Relaxed structures: Sr4ZnIn

The outermost plane of In on both faces of a (110) film of Sr4ZnIn was replaced by Al, Ga or Cd. The film has 18 atoms in its cell. They relaxed, at the in-plane lattice that an earlier step gave it.

A (110) film of Sr4ZnIn, about 8 Å thick, relaxed in PBEsol:
18
Lattice="14.1734 0 0 0 5.5907 0 0 0 18.5881" pbc="T T F"
Sr 5.159 2.795 6.425
Sr 9.014 2.795 6.425
Sr 1.876 0 6.546
Sr 12.297 0 6.546
In 7.087 0 6.566
Zn 0 2.795 6.722
Zn 0 0 9.294
Sr 5.085 0 9.294
Sr 9.089 0 9.294
Sr 1.885 2.795 9.294
In 7.087 2.795 9.294
Sr 12.289 2.795 9.294
Zn 0 2.795 11.866
Sr 1.876 0 12.042
In 7.087 0 12.022
Sr 12.297 0 12.042
Sr 5.159 2.795 12.163
Sr 9.014 2.795 12.163

A (110) film of Sr4ZnIn, about 8 Å thick, relaxed in r2SCAN:
18
Lattice="14.1734 0 0 0 5.5907 0 0 0 18.5881" pbc="T T F"
Sr 5.159 2.795 6.338
Sr 9.015 2.795 6.338
Sr 1.876 0 6.467
In 7.087 0 6.49
Sr 12.298 0 6.467
Zn 0 2.795 6.655
Zn 0 0 9.294
Sr 5.1 0 9.294
Sr 9.074 0 9.294
Sr 1.875 2.795 9.294
In 7.087 2.795 9.294
Sr 12.299 2.795 9.294
Zn 0 2.795 11.933
Sr 1.876 0 12.121
In 7.087 0 12.098
Sr 12.298 0 12.121
Sr 5.159 2.795 12.25
Sr 9.015 2.795 12.25

A (110) film of Sr4ZnIn, about 8 Å thick, with Al for the outermost In, relaxed in PBEsol:
18
Lattice="14.1734 0 0 0 5.5907 0 0 0 18.7374" pbc="T T F"
Sr 5.188 2.795 6.518
Sr 8.986 2.795 6.518
Sr 1.883 0 6.623
Sr 12.29 0 6.623
Al 7.087 0 6.721
Zn 0 2.795 6.802
Zn 0 0 9.369
Sr 5.105 0 9.369
Sr 9.068 0 9.369
Sr 1.892 2.795 9.369
In 7.087 2.795 9.369
Sr 12.282 2.795 9.369
Zn 0 2.795 11.935
Al 7.087 0 12.017
Sr 1.883 0 12.114
Sr 12.29 0 12.114
Sr 5.188 2.795 12.219
Sr 8.986 2.795 12.219

A (110) film of Sr4ZnIn, about 8 Å thick, with Al for the outermost In, relaxed in r2SCAN:
18
Lattice="14.1734 0 0 0 5.5907 0 0 0 18.7374" pbc="T T F"
Sr 5.189 2.795 6.437
Sr 8.985 2.795 6.437
Sr 1.883 0 6.545
Sr 12.29 0 6.545
Al 7.087 0 6.64
Zn 0 2.795 6.736
Zn 0 0 9.369
Sr 5.119 0 9.369
Sr 9.055 0 9.369
Sr 1.881 2.795 9.369
In 7.087 2.795 9.369
Sr 12.292 2.795 9.369
Zn 0 2.795 12.002
Al 7.087 0 12.097
Sr 1.883 0 12.192
Sr 12.29 0 12.192
Sr 5.189 2.795 12.3
Sr 8.985 2.795 12.3

A (110) film of Sr4ZnIn, about 8 Å thick, with Ga for the outermost In, relaxed in PBEsol:
18
Lattice="14.1734 0 0 0 5.5907 0 0 0 18.7374" pbc="T T F"
Sr 5.219 2.795 6.529
Sr 8.954 2.795 6.529
Sr 1.885 0 6.625
Sr 12.289 0 6.625
Ga 7.087 0 6.771
Zn 0 2.795 6.803
Zn 0 0 9.369
Sr 5.133 0 9.369
Sr 9.04 0 9.369
Sr 1.899 2.795 9.369
In 7.087 2.795 9.369
Sr 12.274 2.795 9.369
Zn 0 2.795 11.934
Ga 7.087 0 11.967
Sr 1.885 0 12.112
Sr 12.289 0 12.112
Sr 5.219 2.795 12.209
Sr 8.954 2.795 12.209

A (110) film of Sr4ZnIn, about 8 Å thick, with Ga for the outermost In, relaxed in r2SCAN:
18
Lattice="14.1734 0 0 0 5.5907 0 0 0 18.7374" pbc="T T F"
Sr 1.887 0 6.546
Sr 12.287 0 6.546
Sr 5.224 2.795 6.453
Sr 8.949 2.795 6.453
Ga 7.087 0 6.704
Zn 0 2.795 6.738
Zn 0 0 9.369
Sr 5.144 0 9.369
Sr 9.03 0 9.369
Sr 1.89 2.795 9.369
In 7.087 2.795 9.369
Sr 12.283 2.795 9.369
Ga 7.087 0 12.034
Zn 0 2.795 11.999
Sr 1.887 0 12.191
Sr 12.287 0 12.191
Sr 5.224 2.795 12.284
Sr 8.949 2.795 12.284

A (110) film of Sr4ZnIn, about 8 Å thick, with Cd for the outermost In, relaxed in PBEsol:
18
Lattice="14.1734 0 0 0 5.5907 0 0 0 18.7374" pbc="T T F"
Sr 5.117 2.795 6.545
Sr 9.057 2.795 6.545
Sr 1.872 0 6.625
Sr 12.301 0 6.625
Cd 7.087 0 6.746
Zn 0 2.795 6.821
Zn 0 0 9.369
Sr 5.045 0 9.369
Sr 9.128 0 9.369
Sr 1.894 2.795 9.369
In 7.087 2.795 9.369
Sr 12.28 2.795 9.369
Zn 0 2.795 11.917
Cd 7.087 0 11.991
Sr 1.872 0 12.112
Sr 12.301 0 12.112
Sr 5.117 2.795 12.192
Sr 9.057 2.795 12.192

A (110) film of Sr4ZnIn, about 8 Å thick, with Cd for the outermost In, relaxed in r2SCAN:
18
Lattice="14.1734 0 0 0 5.5907 0 0 0 18.7374" pbc="T T F"
Sr 1.87 0 6.547
Sr 12.304 0 6.547
Sr 5.114 2.795 6.465
Sr 9.06 2.795 6.465
Cd 7.087 0 6.675
Zn 0 2.795 6.75
Zn 0 0 9.369
Sr 5.062 0 9.369
Sr 9.112 0 9.369
Sr 1.879 2.795 9.369
In 7.087 2.795 9.369
Sr 12.294 2.795 9.369
Zn 0 2.795 11.987
Cd 7.087 0 12.062
Sr 1.87 0 12.19
Sr 12.304 0 12.19
Sr 5.114 2.795 12.273
Sr 9.06 2.795 12.273
